Relaxed structures: Li2ScInO4

In Li2ScInO4, one Li atom in 8 (site 1 of 2) was replaced by Na, Mn or Zn. All runs used one cell of 32 atoms, in which the atoms and the lattice relaxed.

Na substituting for Li (site 1 of 2) in Li2ScInO4 (I-4m2), 1 in 8, relaxed in PBEsol:
{"group": "I-42m", "cell": {"a": 6.022, "c": 18.806}, "sites": [["In", "4c", 0, 0.5, 0], ["In", "4e", 0, 0, 0.2488], ["Li", "2b", 0, 0, 0.5], ["Li", "4d", 0, 0.5, 0.25], ["Li", "8i", 0.2493, 0.2493, 0.369], ["Na", "2a", 0, 0, 0], ["O", "4e", 0, 0, 0.1326], ["O", "4e", 0, 0, 0.365], ["O", "8h", 0, 0.5, 0.1188], ["O", "8i", 0.2384, 0.2384, 0.5148], ["O", "8i", 0.25, 0.25, 0.7395], ["Sc", "8i", 0.2473, 0.2473, 0.6261]]}

Mn substituting for Li (site 1 of 2) in Li2ScInO4 (I-4m2), 1 in 8, spin-polarized, relaxed in PBEsol:
{"group": "I-42m", "cell": {"a": 6.077, "c": 18.562}, "sites": [["In", "4c", 0, 0.5, 0], ["In", "4e", 0, 0, 0.2489], ["Li", "2b", 0, 0, 0.5], ["Li", "4d", 0, 0.5, 0.25], ["Li", "8i", 0.2492, 0.2492, 0.3725], ["Mn", "2a", 0, 0, 0], ["O", "4e", 0, 0, 0.1241], ["O", "4e", 0, 0, 0.3719], ["O", "8h", 0, 0.5, 0.1208], ["O", "8i", 0.2498, 0.2498, 0.0108], ["O", "8i", 0.2498, 0.2498, 0.2388], ["Sc", "8i", 0.2466, 0.2466, 0.6267]]}

Zn substituting for Li (site 1 of 2) in Li2ScInO4 (I-4m2), 1 in 8, relaxed in PBEsol:
{"group": "I-42m", "cell": {"a": 6.062, "c": 18.584}, "sites": [["In", "4c", 0, 0.5, 0], ["In", "4e", 0, 0, 0.2494], ["Li", "2b", 0, 0, 0.5], ["Li", "4d", 0, 0.5, 0.25], ["Li", "8i", 0.2498, 0.2498, 0.3771], ["O", "4e", 0, 0, 0.1233], ["O", "4e", 0, 0, 0.3739], ["O", "8h", 0, 0.5, 0.1193], ["O", "8i", 0.2468, 0.2468, 0.009], ["O", "8i", 0.2499, 0.2499, 0.2374], ["Sc", "8i", 0.2476, 0.2476, 0.6259], ["Zn", "2a", 0, 0, 0]]}
